Orthorhombic HoMnRh from first principles

The starting structure is that of NdAuAl (Pnma), with Nd replaced by Ho, Al replaced by Mn, and Au replaced by Rh.

Method
VASP relaxed the atoms and the lattice in PBE, with PBE PAW potentials (Mn_pv, Rh_pv, Ho_3), a 520 eV cutoff, Gaussian smearing of 0.1 eV and 4×7×3 k-points along the computed cell's own vectors. The spins are collinear and spin–orbit coupling is left out, so no moment has an orbital part. An atom's moment is the part within a sphere round it, so the atoms' moments needn't add up to the cell's. In a test, such moments on V to Ni lay typically 0.2 to 0.4 μB from measured ordered moments. In a test, a search of spin orders like the one below ended with antiparallel spins for three in four known antiferromagnets, and with parallel ones for seven in eight ferromagnets.

Computing times, on virtual CPUs of a shared server
Method | k-points | Work | Runs | Total CPU time
PBE (VASP) | 4×7×3 | 1 cell of 12 atoms, relaxed | 13 | 9.2 h
A total includes any relaxation, mostly from another method's geometry, and further runs for band edges, spin states, other properties or references, whose cells and meshes can differ.

The 4f electrons of Ho are frozen in the core, as in Ho³⁺, so no computed moment includes theirs. By Hund's rules the free ion has 10 μB, from spin and orbit together, and a crystal's field can lower that. The PBE formation energy is against the pure elements, each relaxed by the same method, and has no fitted corrections. In a test on known compounds, such values lay typically 0.05 eV per atom from measured enthalpies, and over 0.18 in one case of ten. It doesn't show whether the crystal is stable against other compounds.

Structure
The crystal is orthorhombic (Pnma). Its 12-atom cell in JSON:
{"lattice_angstrom": [[7.0065, 0.0, 0.0], [0.0, 4.0079, 0.0], [0.0, 0.0, 8.1163]], "species": ["Mn", "Mn", "Mn", "Mn", "Rh", "Rh", "Rh", "Rh", "Ho", "Ho", "Ho", "Ho"], "fractional": [[0.1293, 0.25, 0.5566], [0.6293, 0.25, 0.9434], [0.8707, 0.75, 0.4434], [0.3707, 0.75, 0.0566], [0.2585, 0.25, 0.8721], [0.7585, 0.25, 0.6279], [0.7415, 0.75, 0.1279], [0.2415, 0.75, 0.3721], [0.0386, 0.25, 0.1773], [0.5386, 0.25, 0.3227], [0.9614, 0.75, 0.8227], [0.4614, 0.75, 0.6773]]}

Spin moments in μB, without the 4f electrons of Ho, in the same order of atoms:
PBE: 3.64 3.64 −3.64 −3.64 −0.05 −0.05 0.05 0.05 0.06 0.06 −0.06 −0.06

Results
Property | Method and value
Net spin moment of the 12-atom cell, without the 4f electrons of Ho | PBE gives 0.00 μB
Formation energy | PBE gives −0.449 eV/atom
Volume | PBE gives 18.99 Å³ per atom

In PBE the state given has antiparallel spins that cancel, and no gap or one of under 0.1 eV. Its spins started with sizes of 4 μB on Mn. The crystal was first relaxed from a start with parallel spins, and two other patterns of signs were then tried at that geometry. The lower lay 106 meV per atom of Mn below the first state, so it was relaxed in its turn and is the one given. The first had parallel spins, with a net moment of 16.79 μB for this cell. An order that wasn't tried may lie lower. The relaxation kept the symmetry of the atoms and their starting spins. Any distortions of under 0.02 Å were then averaged out.